Hf4Pd2Ag3Au3 (I4mm)

This crystal was derived from Hf2PdAu3 (P4mm) by replacing 50% of the Au by Ag in an ordered pattern.

How was it computed?
r2SCAN: meta-GGA DFT (VASP), gave the structure
PBEsol: plane-wave DFT (VASP), relaxed for itself
MACE-MPA-0: machine-learned potential, relaxed for itself

Computing times, on virtual CPUs of a shared Intel Xeon server
Method | k-points | One run
r2SCAN (VASP) | 7×7×7 | 2.3 min on 6 CPUs
PBEsol (VASP) | 7×7×7 | 4 min on 2 CPUs
MACE-MPA-0 | n/a | under 1 s on 1 CPU
One run is the wall time to compute the 12-atom cell from scratch, at fixed geometry with those k-points, plus any analysis of its bands, orbitals and charges, which differs between methods.

The density of states is a broadened average over interpolated bands, and can be 20% or more from the value at the Fermi level itself.

Where are the atoms?
The crystal is tetragonal (I4mm). Its primitive cell in fractional coordinates:
a, b, c = 4.958, 4.958, 9.396 Å; α, β, γ = 105.3°, 105.3°, 90°
Pd 0.1677 0.1677 0.3355
Pd 0.6638 0.6638 0.3277
Hf 0.996 0.996 0.9919
Hf 0.4994 0.4994 0.9989
Hf 0.244 0.744 0.488
Hf 0.744 0.244 0.488
Ag 0.3321 0.3321 0.6643
Ag 0.0834 0.5834 0.1668
Ag 0.5834 0.0834 0.1668
Au 0.8278 0.8278 0.6555
Au 0.4162 0.9162 0.8324
Au 0.9162 0.4162 0.8324

What does the calculation predict?
Property | r2SCAN | PBEsol | MACE-MPA-0
Formation energy (eV/atom) | −0.505 | −0.523 | −0.472
Volume per atom (Å³) | 17.86 | 17.46 | 18.27
Bulk modulus (GPa) | n/a | n/a | 153
Density of states within 0.4 eV of E_F (states/eV per atom) | 0.34 | 0.38 | n/a

It has no band gap in r2SCAN.

What is known of its stability?
At 0 K, MACE-MPA-0 finds no imaginary vibration in a supercell of 48 atoms. Its r2SCAN energy of mixing from Hf2PdAu3 and Hf2PdAg3 in the P4mm structure is −5 meV/atom.